Relaxed structures: Ti3NbC2N2

Films of Ti3NbC2N2 with (11-20) faces were cut to different thicknesses. Each has the bulk's composition, and bare surfaces. The in-plane lattice was held at the bulk's, and all atoms relaxed.

The (11-20) surface of Ti3NbC2N2 (R3m), 4.6 Å film, relaxed in r2SCAN:
24
Lattice="10.1437 0.0009 0 -0.9233 5.2183 0 0 0 16.0382" pbc="T T F"
C 8.794 0.729 6.425
C 5.936 1.944 6.476
N 0.569 4.671 6.543
Nb 9.683 2.599 6.637
N 3.193 3.277 6.576
Ti 6.865 3.88 6.622
Ti 4.123 5.157 6.646
Ti 2.331 1.269 6.68
Nb 10.112 0.025 8.019
N 3.707 0.624 8.019
Ti 7.306 1.314 8.019
N 0.993 1.968 8.019
Ti 4.618 2.569 8.019
C 8.247 3.258 8.019
Ti 1.92 3.884 8.019
C 5.508 4.546 8.019
Ti 2.331 1.269 9.358
Nb 9.683 2.599 9.401
Ti 6.865 3.88 9.416
Ti 4.123 5.157 9.393
N 3.193 3.277 9.462
N 0.569 4.671 9.495
C 8.794 0.729 9.613
C 5.936 1.944 9.562

The (11-20) surface of Ti3NbC2N2 (R3m), 4.6 Å film, relaxed in PBEsol:
24
Lattice="10.0649 -0.0008 0 -0.917 5.1826 0 0 0 16.0382" pbc="T T F"
C 8.705 0.717 6.437
C 5.893 1.919 6.48
N 0.547 4.607 6.533
Nb -0.434 2.627 6.641
N 3.175 3.228 6.57
Ti 6.82 3.863 6.624
Ti 2.319 1.286 6.686
Ti 4.079 5.104 6.651
Nb 10.035 0.041 8.019
N 3.672 0.615 8.019
Ti 7.259 1.3 8.019
N 0.978 1.963 8.019
Ti 4.584 2.54 8.019
C 8.191 3.24 8.019
Ti 1.89 3.865 8.019
C 5.466 4.507 8.019
Ti 2.319 1.286 9.353
Nb -0.434 2.627 9.397
Ti 6.82 3.863 9.414
Ti 4.079 5.104 9.387
N 3.175 3.228 9.468
N 0.547 4.607 9.505
C 8.705 0.717 9.602
C 5.893 1.919 9.559

The (11-20) surface of Ti3NbC2N2 (R3m), 6.1 Å film, relaxed in r2SCAN:
32
Lattice="10.1437 0.0009 0 -0.9233 5.2183 0 0 0 17.5574" pbc="T T F"
C 8.815 0.701 6.425
C 5.92 1.924 6.512
N 0.564 4.628 6.542
Nb -0.437 2.574 6.631
N 3.168 3.242 6.614
Ti 6.877 3.879 6.628
Ti 5.06 0.012 6.689
Ti 2.31 1.327 6.702
Ti 7.36 1.299 7.936
Ti 4.613 2.593 7.904
Ti 1.866 3.939 7.888
C 5.505 4.557 7.945
Nb 9.199 5.214 7.948
N 3.692 0.643 7.967
N 1.004 1.971 7.998
C 8.247 3.25 7.95
C 8.709 0.641 9.607
C 5.967 1.947 9.613
Nb 9.66 2.605 9.61
N 3.23 3.252 9.59
Ti 6.898 3.908 9.621
N 0.543 4.58 9.56
Ti 2.327 1.33 9.669
Ti 4.152 5.202 9.654
N 3.63 0.633 10.943
Ti 7.339 1.27 10.929
Ti 4.598 2.621 10.868
Ti 1.849 3.936 10.855
Nb -0.898 5.183 10.926
N 1.025 2.019 11.016
C 5.458 4.533 11.046
C 8.353 3.31 11.132

The (11-20) surface of Ti3NbC2N2 (R3m), 6.1 Å film, relaxed in PBEsol:
32
Lattice="10.0649 -0.0008 0 -0.917 5.1826 0 0 0 17.5574" pbc="T T F"
C 8.743 0.7 6.436
C 5.878 1.908 6.52
N 0.556 4.584 6.536
Nb -0.428 2.589 6.646
N 3.145 3.215 6.608
Ti 6.822 3.849 6.638
Ti 2.307 1.315 6.711
Ti 4.089 5.177 6.702
Nb 10.051 0.006 7.947
Ti 7.299 1.287 7.949
Ti 4.569 2.571 7.932
Ti 1.857 3.903 7.931
N 3.668 0.637 7.994
N 0.982 1.963 7.998
C 8.181 3.23 7.972
C 5.466 4.52 7.962
C 8.639 0.638 9.585
Ti 2.315 1.312 9.627
C 5.924 1.929 9.595
Nb 9.593 2.597 9.61
N 3.209 3.228 9.563
Ti 6.84 3.879 9.609
N 0.524 4.555 9.559
Ti 4.11 5.162 9.625
Ti 1.849 3.907 10.846
N 3.603 0.624 10.95
Ti 7.28 1.257 10.919
Ti 4.547 2.586 10.856
Nb -0.886 5.18 10.911
N 1.014 1.993 11.021
C 5.42 4.5 11.037
C 8.284 3.291 11.122

The (11-20) surface of Ti3NbC2N2 (R3m), 7.6 Å film, relaxed in r2SCAN:
40
Lattice="10.1437 0.0009 0 -0.9233 5.2183 0 0 0 19.0765" pbc="T T F"
C 8.784 0.697 6.395
C 5.906 1.92 6.501
Nb -0.442 2.592 6.628
N 3.186 3.236 6.618
Ti 6.873 3.897 6.617
N 0.585 4.623 6.553
Ti 5.051 0.01 6.68
Ti 2.341 1.312 6.715
Nb 10.101 0.025 7.875
C 8.261 3.255 7.947
Ti 1.893 3.899 7.901
N 3.687 0.636 8.011
Ti 7.315 1.315 7.961
N 0.995 1.976 7.986
Ti 4.638 2.598 7.978
C 5.509 4.557 7.965
C 8.742 0.651 9.538
Ti 2.327 1.289 9.538
C 5.964 1.94 9.538
Nb 9.677 2.613 9.538
N 3.208 3.251 9.538
Ti 6.91 3.921 9.538
N 0.533 4.596 9.538
Ti 4.14 5.199 9.538
N 3.687 0.636 11.065
Ti 7.315 1.315 11.115
N 0.995 1.976 11.091
Ti 4.638 2.598 11.099
C 8.261 3.255 11.129
C 5.509 4.557 11.111
Nb 10.101 0.025 11.202
Ti 1.893 3.899 11.175
Ti 5.051 0.01 12.397
Ti 2.341 1.312 12.361
Nb -0.442 2.592 12.448
N 3.186 3.236 12.458
Ti 6.873 3.897 12.459
N 0.585 4.623 12.524
C 5.906 1.92 12.575
C 8.784 0.697 12.682

The (11-20) surface of Ti3NbC2N2 (R3m), 7.6 Å film, relaxed in PBEsol:
40
Lattice="10.0649 -0.0008 0 -0.917 5.1826 0 0 0 19.0765" pbc="T T F"
C 8.716 0.697 6.418
C 5.868 1.908 6.515
Nb -0.429 2.604 6.648
N 3.167 3.217 6.622
Ti 6.814 3.864 6.631
N 0.57 4.583 6.553
Ti 2.328 1.302 6.733
Ti 4.084 5.169 6.698
Nb 10.024 0.029 7.902
Ti 1.878 3.874 7.93
N 3.661 0.63 8.028
Ti 7.261 1.299 7.972
N 0.983 1.964 7.997
Ti 4.597 2.572 7.996
C 8.192 3.233 7.966
C 5.467 4.52 7.984
C 8.661 0.645 9.538
Ti 2.311 1.286 9.538
C 5.924 1.924 9.538
Nb -0.455 2.598 9.538
N 3.191 3.229 9.538
Ti 6.852 3.886 9.538
N 0.519 4.569 9.538
Ti 4.101 5.157 9.538
N 3.661 0.63 11.049
Ti 7.261 1.299 11.104
N 0.983 1.964 11.079
Ti 4.597 2.572 11.081
C 8.192 3.233 11.111
Ti 1.878 3.874 11.146
C 5.467 4.52 11.092
Nb 10.024 0.029 11.175
Ti 2.328 1.302 12.344
Nb -0.429 2.604 12.428
Ti 6.814 3.864 12.446
Ti 4.084 5.169 12.378
N 3.167 3.217 12.455
N 0.57 4.583 12.524
C 5.868 1.908 12.561
C 8.716 0.697 12.659
